Monoclinic Sc2In3B3N8 from first principles

Sc2In3B3N8 was derived from Ga2Al3B3N8 (Pm; itself made from AlN by substitution) by replacing Ga by In, then replacing In by Sc, then replacing Al by In.

How was it computed?
PBEsol: plane-wave DFT (VASP), gave the structure
HSE06: hybrid DFT (VASP), at the PBEsol geometry
MACE-MPA-0: machine-learned potential, relaxed for itself

Computing times, on virtual CPUs of a shared Intel Xeon server
Method | k-points | One run
PBEsol (VASP) | 5×8×3 | 4.5 min on 2 CPUs
r2SCAN (VASP) | 5×8×3 | 9.1 min on 2 CPUs
HSE06 (VASP) | 3×5×2 | 11 min on 16 CPUs
MACE-MPA-0 | n/a | under 1 s on 1 CPU
One run is the wall time to compute the 16-atom cell from scratch, at fixed geometry with those k-points, plus any analysis of its bands, orbitals and charges, which differs between methods.

A machine-learned potential finds that this structure, once disturbed, distorts and gains at least 271 meV per atom.

Where are the atoms?
The crystal is monoclinic (Pm). Its primitive cell in fractional coordinates:
a, b, c = 5.745, 3.155, 9.884 Å; α, β, γ = 90°, 90.59°, 90°
B 0.8858 0 0.4847
B 0.1171 0 0.7301
B 0.1628 0 0.2565
N 0.715 0.5 0.5238
N 0.8764 0 0.7909
N 0.6516 0.5 0.0797
N 0.9209 0 0.334
N 0.0988 0 0.5759
N 0.2805 0.5 0.7735
N 0.1568 0 0.103
N 0.3056 0.5 0.2964
In 0.8397 0 0.0046
In 0.3167 0.5 0.5068
In 0.3179 0.5 0.9991
Sc 0.6698 0.5 0.731
Sc 0.6846 0.5 0.2898

What does the calculation predict?
Property | PBEsol | HSE06 | MACE-MPA-0
Band gap (eV) | 0.91 | 1.95 | n/a
Formation energy (eV/atom) | −0.522 | n/a | −0.443
Volume per atom (Å³) | 11.20 | n/a | 11.44
Harmonic-mean electron mass (m_e) | 0.251 | n/a | n/a

In PBEsol the gap is direct; the valence edge is mainly N p.

What is known of its stability?
At 0 K, MACE-MPA-0 finds it unstable, with imaginary vibration at the zone centre (down to 524i cm⁻¹).